PbTaO3 (Pm-3m)

This crystal was derived from BaSnO3 (Pm-3m) by replacing Sn by Ta, then replacing Ba by Pb.

Structure relaxed by PBEsol in the program VASP. Relaxed separately: the machine-learned potential MACE-MPA-0 and LDA (Quantum ESPRESSO).

Computing times, on virtual CPUs of a shared server
Method | k-points | One run
PBEsol (VASP) | 8×8×8 | not given
LDA (Quantum ESPRESSO) | 8×8×8 | 63 s on 1 CPU
SCAN (VASP) | 8×8×8 | not given
MACE-MPA-0 | n/a | under 1 s on 1 CPU
One run is the wall time to compute the 5-atom cell from scratch, at fixed geometry with those k-points, plus any analysis of its bands, orbitals and charges, which differs between methods.

The density of states is a broadened average over interpolated bands, and can be 20% or more from the value at the Fermi level itself. PBEsol: This metal's shear constants change too much with the k-mesh or smearing to give.

Property | PBEsol | MACE-MPA-0 | LDA
Formation energy (eV/atom) | −2.137 | −2.209 | −2.379
Volume per atom (Å³) | 13.20 | 13.73 | 12.89
Bulk modulus (GPa) | n/a | 181 | 221
Density of states at E_F (states/eV per atom) | 0.43 | n/a | 0.42
Highest phonon at Γ (cm⁻¹) | 554 | 399 | n/a

It has no band gap in PBEsol, and the states at the Fermi level are mainly Ta d and Pb p.

At 0 K, MACE-MPA-0 finds no imaginary vibration in a supercell of 40 atoms.

The crystal is cubic, Pm-3m (No. 221), with a = 4.042 Å. Its sites are O 3d (0, 0, 1/2); Ta 1a (0, 0, 0); Pb 1b (1/2, 1/2, 1/2).